Tetragonal NbIr4 from first principles

NbIr4 was built from TaPt4 (I4/m) by replacing Ta by Nb, then replacing Pt by Ir.

How was it computed?
Structure relaxed by r2SCAN in our DFT code. Relaxed separately: the hybrid HSE06 (our DFT code), PBEsol (our DFT code) and the machine-learned potential PET-OMat-S.

Computing times, on virtual CPUs of a shared AMD EPYC server
Method | k-points | One run
r2SCAN (our DFT code) | 10×10×10 | 59 s on 1 CPU
r2SCAN (VASP) | 10×10×10 | not given
PBEsol (our DFT code) | 10×10×10 | 35 s on 1 CPU
MS2 (VASP) | 10×10×10 | not given
MS1 (VASP) | 10×10×10 | not given
HISS (our DFT code) | 8×8×8 | 48 s on 4 CPUs
HSE06 (our DFT code) | 8×8×8 | 49 s on 4 CPUs
PET-OMat-S | n/a | under 1 s on 1 CPU
PBEsol+DMFT (w2dynamics) | 10×10×10 | not given
One run is the wall time to compute the 5-atom cell from scratch, at fixed geometry with those k-points, plus any analysis of its bands, orbitals and charges, which differs between methods. DMFT's k-points and times are for primitive cells, which can have fewer atoms, and one run covers its bands and all the iterations of its loop.

HSE06 tends to make a metal's bands too wide and its moments too large, so a GGA is often nearer to measurement. The density of states is a broadened average over interpolated bands, and can be 20% or more from the value at the Fermi level itself.

Where are the atoms?
The crystal is tetragonal (I4/m). Its primitive cell in POSCAR format:
NbIr4
1.0
-3.0742 3.0742 1.9593
3.0742 -3.0742 1.9593
3.0742 3.0742 -1.9593
Nb Ir
1 4
Direct
0 0 0
0.1952 0.3983 0.5934
0.8048 0.6017 0.4066
0.6017 0.1952 0.7969
0.3983 0.8048 0.2031

What does the calculation predict?
Property | r2SCAN | HSE06 | PBEsol | PET-OMat-S
Formation energy (eV/atom) | −0.377 | −0.430 | −0.345 | −0.329
Volume per atom (Å³) | 14.81 | 14.60 | 14.61 | 15.15
Bulk modulus (GPa) | n/a | 348 | 342 | 291
Density of states at E_F (states/eV per atom) | 0.77 | 0.57 | 0.81 | n/a
Shear modulus (GPa) | n/a | 199 | 192 | 169
Debye temperature from elasticity (K) | n/a | 432 | 423 | 400
Highest phonon at Γ (cm⁻¹) | 193 | 195 | 199 | 191

It has no band gap in r2SCAN, and the states at the Fermi level are mainly Ir d. It has none in HISS or HSE06 either. Dynamical mean-field theory (PBEsol+DMFT in w2dynamics; U = 3 eV and J = 0.48 eV on Nb d) describes the paramagnet at 600 K. Such results depend on U and J. The paramagnet is a Fermi liquid. It has a mass enhancement of 1.0 and no large unscreened d moment.

What is known of its stability?
At 0 K, r2SCAN finds no imaginary vibration at the zone centre.